HfPtSSe3 (Cm)

The starting structure is that of PtSe2 (P-3m1), with 1/2 of the Pt replaced by Hf and 1/4 of the Se replaced by S in one ordered arrangement.

We optimised the atoms and lattice with plane-wave PBE+D3(BJ) in GPAW, keeping the symmetry. We then ran the hybrid HSEsol (VASP) and r2SCAN (VASP) on the result.

Computing times, on virtual CPUs of a shared server
Method | k-points | One run
PBE+D3(BJ) (GPAW) | 7×5×7 | 2.5 min on 2 CPUs
r2SCAN (VASP) | 7×5×7 | not given
HSEsol (VASP) | 4×3×4 | not given
One run is the wall time to compute the 6-atom cell from scratch, at fixed geometry with those k-points, plus any analysis of its bands, orbitals and charges, which differs between methods.

The HSEsol k-mesh misses a band edge, which was reached by a step of 0.10 eV along the PBE+D3(BJ) bands. Spin-orbit coupling is left out of the properties listed below, though the crystal holds Pt. The formation energy's elemental references include the S8 molecule. In PBE+D3(BJ), the conduction edge lies off the points of symmetry and was only roughly located, which at times puts the electron mass 10% or more off.

The crystal is monoclinic (Cm). Its primitive cell in extended XYZ format, in Å:
6
Lattice="0 3.6842 0 -3.7467 0 4.7404 3.9124 -1.8421 4.5057" pbc="T T T"
S 0.651 1.842 1.782
Se 1.28 1.842 5.145
Se -1.316 0 3.884
Se -0.271 0 7.544
Hf -0.088 0 0.278
Pt 2.115 0 6.736

At 0 K, PBE+D3(BJ) finds no imaginary vibration at the zone centre.

Property | Method and value
Band gap (eV) | PBE+D3(BJ) gives 0.30, HSEsol gives 0.79, r2SCAN gives 0.48
Formation energy (eV/atom) | PBE+D3(BJ) gives −0.856
Volume per atom (Å³) | PBE+D3(BJ) gives 21.75
Bulk modulus (GPa) | PBE+D3(BJ) gives 44
Harmonic-mean electron mass (m_e) | PBE+D3(BJ) gives 0.492, r2SCAN gives 0.475
Harmonic-mean hole mass (m_e) | PBE+D3(BJ) gives 0.53, r2SCAN gives 0.54
Shear modulus (GPa) | PBE+D3(BJ) gives 22
Highest TO phonon at Γ (cm⁻¹) | PBE+D3(BJ) gives 332

In PBE+D3(BJ) the gap is indirect; the valence edge is mainly Se p; the conduction edge is mainly Pt d and Se p.